Relaxed structures: TiCuAu

In TiCuAu, every Au atom was replaced by Zn, Pd or Ag. Each began in the structure of TiCuAu, and the atoms and the lattice relaxed within its symmetry.

TiCuAu (P6/mmm), relaxed in r2SCAN (VASP):
{"group": "P6/mmm", "cell": {"a": 4.502, "c": 10.434}, "sites": [["Au", "4h", "1/3", "2/3", 0.3641], ["Cu", "4h", "1/3", "2/3", 0.1149], ["Ti", "1a", 0, 0, 0], ["Ti", "1b", 0, 0, 0.5], ["Ti", "2e", 0, 0, 0.2425]]}

TiCuAu (P6/mmm), relaxed in PBEsol (VASP):
{"group": "P6/mmm", "cell": {"a": 4.466, "c": 10.356}, "sites": [["Au", "4h", "1/3", "2/3", 0.3647], ["Cu", "4h", "1/3", "2/3", 0.1154], ["Ti", "1a", 0, 0, 0], ["Ti", "1b", 0, 0, 0.5], ["Ti", "2e", 0, 0, 0.2421]]}

TiZnCu (P6/mmm), relaxed in PBEsol (VASP):
{"group": "P6/mmm", "cell": {"a": 4.239, "c": 10.466}, "sites": [["Cu", "4h", "1/3", "2/3", 0.1198], ["Ti", "1a", 0, 0, 0], ["Ti", "1b", 0, 0, 0.5], ["Ti", "2e", 0, 0, 0.2295], ["Zn", "4h", "1/3", "2/3", 0.3685]]}

TiCuPd (P6/mmm), unstable to distortion according to a learned potential, relaxed in PBEsol (VASP):
{"group": "P6/mmm", "cell": {"a": 4.342, "c": 10.369}, "sites": [["Cu", "4h", "1/3", "2/3", 0.1191], ["Pd", "4h", "1/3", "2/3", 0.3684], ["Ti", "1a", 0, 0, 0], ["Ti", "1b", 0, 0, 0.5], ["Ti", "2e", 0, 0, 0.2384]]}

TiCuAg (P6/mmm), relaxed in PBEsol (VASP):
{"group": "P6/mmm", "cell": {"a": 4.439, "c": 10.348}, "sites": [["Ag", "4h", "1/3", "2/3", 0.3671], ["Cu", "4h", "1/3", "2/3", 0.117], ["Ti", "1a", 0, 0, 0], ["Ti", "1b", 0, 0, 0.5], ["Ti", "2e", 0, 0, 0.2351]]}

TiCuPd (P6/mmm), held on the lattice of TiCuAu, relaxed in r2SCAN (VASP):
{"group": "P6/mmm", "cell": {"a": 4.502, "c": 10.434}, "sites": [["Cu", "4h", "1/3", "2/3", 0.1185], ["Pd", "4h", "1/3", "2/3", 0.3676], ["Ti", "1a", 0, 0, 0], ["Ti", "1b", 0, 0, 0.5], ["Ti", "2e", 0, 0, 0.2452]]}

TiCuPd (P6/mmm), held on the lattice of TiCuAu, relaxed in PBEsol (VASP):
{"group": "P6/mmm", "cell": {"a": 4.466, "c": 10.356}, "sites": [["Cu", "4h", "1/3", "2/3", 0.1191], ["Pd", "4h", "1/3", "2/3", 0.3681], ["Ti", "1a", 0, 0, 0], ["Ti", "1b", 0, 0, 0.5], ["Ti", "2e", 0, 0, 0.2445]]}
